Relaxed structures: MgCd2S3

In MgCd2S3, every S atom was replaced by Se or Te. Each began in the structure of MgCd2S3, and the atoms and the lattice relaxed within its symmetry.

MgCd2S3 (Cmc21), relaxed in r2SCAN:
{"group": "Cmc2_1", "cell": {"a": 4.118, "b": 21.358, "c": 6.672}, "sites": [["Cd", "4a", 0, 0.2223, 0.5012], ["Cd", "4a", 0, 0.4452, 0.9983], ["Mg", "4a", 0, 0.1105, 0.001], ["S", "4a", 0, 0.1106, 0.6332], ["S", "4a", 0, 0.2188, 0.1196], ["S", "4a", 0, 0.4413, 0.6158]]}

MgCd2Te3 (Cmc21), relaxed in r2SCAN:
{"group": "Cmc2_1", "cell": {"a": 4.618, "b": 23.936, "c": 7.552}, "sites": [["Cd", "4a", 0, 0.2221, 0.4989], ["Cd", "4a", 0, 0.4447, 0.9978], ["Mg", "4a", 0, 0.1107, 0], ["Te", "4a", 0, 0.1108, 0.6287], ["Te", "4a", 0, 0.2209, 0.1225], ["Te", "4a", 0, 0.4431, 0.6211]]}

MgCd2Se3 (Cmc21), held on the lattice of MgCd2S3, relaxed in r2SCAN:
{"group": "Cmc2_1", "cell": {"a": 4.118, "b": 21.359, "c": 6.673}, "sites": [["Cd", "4a", 0, 0.2212, 0.5015], ["Cd", "4a", 0, 0.4456, 0.996], ["Mg", "4a", 0, 0.1106, 0.0025], ["Se", "4a", 0, 0.1096, 0.6346], ["Se", "4a", 0, 0.2192, 0.1195], ["Se", "4a", 0, 0.4409, 0.6148]]}

MgCd2Se3 (Cmc21), held on the lattice of MgCd2S3, relaxed in PBEsol:
{"group": "Cmc2_1", "cell": {"a": 4.094, "b": 21.192, "c": 6.627}, "sites": [["Cd", "4a", 0, 0.2212, 0.5018], ["Cd", "4a", 0, 0.4453, 0.9956], ["Mg", "4a", 0, 0.1108, 0.0028], ["Se", "4a", 0, 0.1095, 0.6333], ["Se", "4a", 0, 0.2199, 0.1204], ["Se", "4a", 0, 0.4413, 0.6151]]}
